Crystal record: K3InCl6 (R-3)

The starting structure is a calculated one from the Alexandria database (agm002262133).

We optimised the atoms and lattice with plane-wave HSE06 in our DFT code, keeping the symmetry. For comparison we relaxed it with r2SCAN (our DFT code) and the machine-learned potential PET-OMAD-S.

Computing times, on virtual CPUs of a shared AMD EPYC server
Method | k-points | One run
HSE06 (our DFT code) | 4×4×4 | 87 s on 2 CPUs
r2SCAN (our DFT code) | 4×4×4 | 46 s on 1 CPU
MS2 (GPAW) | 4×4×4 | not given
Hartree-Fock (our DFT code) | 2×2×2 | 70 s on 1 CPU
PET-OMAD-S | n/a | under 1 s on 1 CPU
One run is the wall time to compute the 10-atom cell from scratch, at fixed geometry with those k-points, plus any analysis of its bands, orbitals and charges, which differs between methods. Semilocal runs correct the energies, forces and stresses of Hartree-Fock (our DFT code) for a coarse k-mesh, and a single run's time leaves them out.

data_K3InCl6
_symmetry_space_group_name_H-M 'R-3'
_symmetry_Int_Tables_number 148
_cell_length_a 7.775
_cell_length_b 7.775
_cell_length_c 18.145
_cell_angle_alpha 90
_cell_angle_beta 90
_cell_angle_gamma 120
loop_
_atom_site_label
_atom_site_fract_x
_atom_site_fract_y
_atom_site_fract_z
Cl1 0.0508 0.4234 0.2479
K1 0 0 0
K2 0 0 0.2765
In1 0 0 0.5

K has 6 Cl at 3.12 to 3.30 Å; In has 6 Cl at 2.53 Å.

Property | Method and value
Band gap (eV) | HSE06 gives 5.25, r2SCAN gives 4.48
Formation energy (eV/atom) | HSE06 gives −1.785, r2SCAN gives −1.936, PET-OMAD-S gives −1.687
Volume per atom (Å³) | HSE06 gives 31.66, r2SCAN gives 30.89, PET-OMAD-S gives 30.45
Bulk modulus (GPa) | PET-OMAD-S gives 16
Harmonic-mean electron mass (m_e) | r2SCAN gives 0.752
Shear modulus (GPa) | PET-OMAD-S gives 6

In HSE06 the gap is indirect. Hartree-Fock typically makes a semiconductor's gap 5.9 eV too wide. Hartree-Fock in our DFT code disagrees on the band gap, giving 12.36 eV. BLYP in our DFT code disagrees on the volume per atom, giving 34.09 Å³.

At 0 K, HSE06 finds no imaginary vibration at the zone centre.